Computed properties of Fe5GaAl2 (P42/mmc)

This crystal was built from Fe5GaAl2 (I4/mmm) by rearranging the Al and Ga atoms into a pattern of space group P42/mmc.

Method
PBEsol: plane-wave DFT (VASP), gave the structure
PET-OMat-S: machine-learned potential, relaxed for itself
TM: meta-GGA DFT (VASP), at the PBEsol geometry

Computing times, on virtual CPUs of a shared Intel Xeon server
Method | k-points | One run
PBEsol (VASP) | 6×6×6 | not given
TM (VASP) | 6×6×6 | not given
PET-OMat-S | n/a | under 1 s on 1 CPU
PBEsol+DMFT (w2dynamics) | 6×6×6 | 13 min on 8 CPUs
One run is the wall time to compute the 16-atom cell from scratch, at fixed geometry with those k-points, plus any analysis of its bands, orbitals and charges, which differs between methods. DMFT's k-points and times are for primitive cells, which can have fewer atoms, and one run covers its bands and all the iterations of its loop.

TM is Tao and Mo's meta-GGA, which comes from an expansion of the density matrix. The density of states is a broadened average over interpolated bands, and can be 20% or more from the value at the Fermi level itself. The spins were started parallel, and another order may lie lower. The k-mesh alone can make changes of about 3% in the density of states, so its trend here is hardly resolved.

Properties
Property | PBEsol | PET-OMat-S | TM
Formation energy (eV/atom) | −0.225 | −0.181 | n/a
Spin moment per atom (μB) | 0.55 | n/a | 0.51
Volume per atom (Å³) | 11.21 | 11.78 | n/a
Bulk modulus (GPa) | n/a | 90 | n/a
Density of states within 0.4 eV of E_F (states/eV per atom) | 1.05 | n/a | 0.95

It has no band gap in PBEsol, and the states at the Fermi level are mainly Fe d. r2SCAN in the program VASP has no result, as it relaxes the crystal to another structure. Dynamical mean-field theory (PBEsol+DMFT in w2dynamics; U = 6.6 eV and J = 0.82 eV on Fe d) describes the paramagnet at 600 K. Such results depend on U and J. The paramagnet is a metal whose carriers scatter off the localised d electrons of Fe, so no mass enhancement is given. It has unscreened d moments of up to 2.2 μB.

Stability
At 0 K, PET-OMat-S finds no imaginary vibration at the zone centre.

Structure
data_Fe5GaAl2
_symmetry_space_group_name_H-M 'P42/mmc'
_symmetry_Int_Tables_number 131
_cell_length_a 5.635
_cell_length_b 5.635
_cell_length_c 5.648
_cell_angle_alpha 90
_cell_angle_beta 90
_cell_angle_gamma 90
loop_
_atom_site_label
_atom_site_fract_x
_atom_site_fract_y
_atom_site_fract_z
Al1 0.5 0 0
Al2 0.5 0.5 0
Ga1 0 0 0
Fe1 0 0.5 0
Fe2 0.2492 0.2492 0.25